Relaxed structures: Mg3SSe2

Films of Mg3SSe2 were cut with (001), (010) or (100) faces. Each has the bulk's composition, and bare surfaces. Indices refer to the conventional cell of the ordered crystal (Immm). On the cubic axes of the simpler crystal in which S and Se aren't told apart, (001) is of the type {110}, (010) is of the type {100} and (100) is of the type {110}. The in-plane lattice was held at the bulk's, and all atoms relaxed.

Mg3SSe2 (Immm), relaxed in r2SCAN+D4:
{"group": "Immm", "cell": {"a": 3.788, "b": 5.368, "c": 11.383}, "sites": [["Mg", "2a", 0, 0, 0], ["Mg", "4i", 0, 0, 0.3417], ["S", "2d", 0, 0.5, 0], ["Se", "4j", 0, 0.5, 0.3327]]}

The (001) surface of Mg3SSe2 (Immm), 11.4 Å film, relaxed in HSE06:
12
Lattice="5.3814 0 0 0 3.7973 0 0 0 22.5073" pbc="T T F"
Se 2.691 0 6.378
Mg 0 0 6.876
Mg 2.691 1.899 8.178
S 0 1.899 8.43
Se 2.691 0 10.258
Mg 0 0 10.36
Mg 2.691 1.899 12.147
Se 0 1.899 12.249
S 2.691 0 14.077
Mg 0 0 14.329
Mg 2.691 1.899 15.632
Se 0 1.899 16.129

The (001) surface of Mg3SSe2 (Immm), 11.4 Å film, relaxed in PBEsol:
12
Lattice="5.3663 0 0 0 3.7874 0 0 0 22.5073" pbc="T T F"
Se 2.683 0 6.39
Mg 0 0 6.877
Mg 2.683 1.894 8.2
S 0 1.894 8.448
Se 2.683 0 10.259
Mg 0 0 10.355
Se 0 1.894 12.248
Mg 2.683 1.894 12.152
S 2.683 0 14.059
Mg 0 0 14.308
Mg 2.683 1.894 15.63
Se 0 1.894 16.117

The (001) surface of Mg3SSe2 (Immm), 11.4 Å film, relaxed in r2SCAN:
12
Lattice="5.3889 0 0 0 3.8031 0 0 0 22.5073" pbc="T T F"
Se 2.694 0 6.381
Mg 0 0 6.863
Mg 2.694 1.902 8.182
S 0 1.902 8.424
Se 2.694 0 10.261
Mg 0 0 10.355
Se 0 1.902 12.247
Mg 2.694 1.902 12.152
S 2.694 0 14.083
Mg 0 0 14.325
Mg 2.694 1.902 15.644
Se 0 1.902 16.126

The (001) surface of Mg3SSe2 (Immm), 11.4 Å film, relaxed in r2SCAN+D4:
12
Lattice="5.368 0 0 0 3.7884 0 0 0 22.5073" pbc="T T F"
Se 2.684 0 6.392
Mg 0 0 6.87
Mg 2.684 1.894 8.198
S 0 1.894 8.437
Se 2.684 0 10.264
Mg 0 0 10.354
Se 0 1.894 12.244
Mg 2.684 1.894 12.153
S 2.684 0 14.071
Mg 0 0 14.309
Mg 2.684 1.894 15.638
Se 0 1.894 16.116

The (010) surface of Mg3SSe2 (Immm), 10.7 Å film, relaxed in HSE06:
24
Lattice="11.4121 0 0 0 3.7973 0 0 0 21.0494" pbc="T T F"
Se 3.775 0 6.346
Se 7.637 0 6.346
S 0 0 6.487
Mg 5.706 1.899 6.65
Mg 1.811 1.899 6.652
Mg 9.601 1.899 6.652
Mg 0 0 9.113
Mg 3.883 0 9.052
Mg 7.529 0 9.052
S 5.706 1.899 9.166
Se 1.906 1.899 9.253
Se 9.506 1.899 9.253
Se 3.8 0 11.796
Se 7.612 0 11.796
S 0 0 11.884
Mg 5.706 1.899 11.936
Mg 1.823 1.899 11.997
Mg 9.589 1.899 11.997
Mg 0 0 14.4
Mg 3.895 0 14.397
Mg 7.517 0 14.397
S 5.706 1.899 14.563
Se 1.931 1.899 14.704
Se 9.481 1.899 14.704

The (010) surface of Mg3SSe2 (Immm), 10.7 Å film, relaxed in PBEsol:
24
Lattice="11.3808 0 0 0 3.7874 0 0 0 21.0494" pbc="T T F"
Se 3.765 0 6.351
Se 7.616 0 6.351
S 0 0 6.499
Mg 1.805 1.894 6.663
Mg 5.69 1.894 6.66
Mg 9.576 1.894 6.663
Mg 0 0 9.123
Mg 3.872 0 9.052
Mg 7.509 0 9.052
S 5.69 1.894 9.178
Se 1.905 1.894 9.263
Se 9.476 1.894 9.263
Se 3.786 0 11.786
Se 7.595 0 11.786
S 0 0 11.872
Mg 5.69 1.894 11.927
Mg 1.819 1.894 11.997
Mg 9.562 1.894 11.997
Mg 0 0 14.39
Mg 3.885 0 14.387
Mg 7.496 0 14.387
S 5.69 1.894 14.551
Se 1.926 1.894 14.699
Se 9.455 1.894 14.699

The (010) surface of Mg3SSe2 (Immm), 10.7 Å film, relaxed in r2SCAN:
24
Lattice="11.4274 0 0 0 3.8031 0 0 0 21.0494" pbc="T T F"
Se 3.782 0 6.346
Se 7.646 0 6.346
S 0 0 6.483
Mg 1.816 1.902 6.64
Mg 5.714 1.902 6.639
Mg 9.611 1.902 6.64
Mg 0 0 9.119
Mg 3.885 0 9.06
Mg 7.543 0 9.06
Se 1.907 1.902 9.246
S 5.714 1.902 9.163
Se 9.52 1.902 9.246
Se 3.806 0 11.804
Se 7.621 0 11.804
S 0 0 11.886
Mg 5.714 1.902 11.931
Mg 1.829 1.902 11.989
Mg 9.599 1.902 11.989
Mg 0 0 14.41
Mg 3.898 0 14.41
Mg 7.53 0 14.41
S 5.714 1.902 14.567
Se 1.932 1.902 14.703
Se 9.495 1.902 14.703

The (010) surface of Mg3SSe2 (Immm), 10.7 Å film, relaxed in r2SCAN+D4:
24
Lattice="11.383 0 0 0 3.7884 0 0 0 21.0494" pbc="T T F"
Se 3.767 0 6.355
Se 7.616 0 6.355
S 0 0 6.493
Mg 1.809 1.894 6.647
Mg 5.692 1.894 6.648
Mg 9.574 1.894 6.647
Mg 0 0 9.128
Mg 3.869 0 9.066
Mg 7.514 0 9.066
S 5.692 1.894 9.17
Se 1.901 1.894 9.25
Se 9.482 1.894 9.25
Se 3.79 0 11.799
Se 7.593 0 11.799
S 0 0 11.879
Mg 5.692 1.894 11.922
Mg 1.822 1.894 11.983
Mg 9.561 1.894 11.983
Mg 0 0 14.402
Mg 3.883 0 14.402
Mg 7.5 0 14.402
S 5.692 1.894 14.557
Se 1.925 1.894 14.694
Se 9.458 1.894 14.694

The (100) surface of Mg3SSe2 (Immm), 9.5 Å film, relaxed in r2SCAN+D4:
30
Lattice="11.383 0 0 0 5.368 0 0 0 20.5748" pbc="T T F"
Se 1.917 0 6.391
Se 9.466 0 6.391
S 5.692 0 6.527
Mg 5.692 2.684 6.713
Mg 1.838 2.684 6.759
Mg 9.545 2.684 6.759
Mg 0 0 8.231
Mg 3.877 0 8.255
Mg 7.506 0 8.255
S 0 2.684 8.397
Se 3.783 2.684 8.412
Se 7.6 2.684 8.412
Se 1.883 0 10.287
S 5.692 0 10.287
Se 9.5 0 10.287
Mg 1.789 2.684 10.287
Mg 5.692 2.684 10.287
Mg 9.595 2.684 10.287
S 0 2.684 12.177
Se 3.783 2.684 12.163
Se 7.6 2.684 12.163
Mg 0 0 12.343
Mg 3.877 0 12.32
Mg 7.506 0 12.32
Mg 1.838 2.684 13.816
Mg 9.545 2.684 13.816
Mg 5.692 2.684 13.862
S 5.692 0 14.048
Se 1.917 0 14.184
Se 9.466 0 14.184
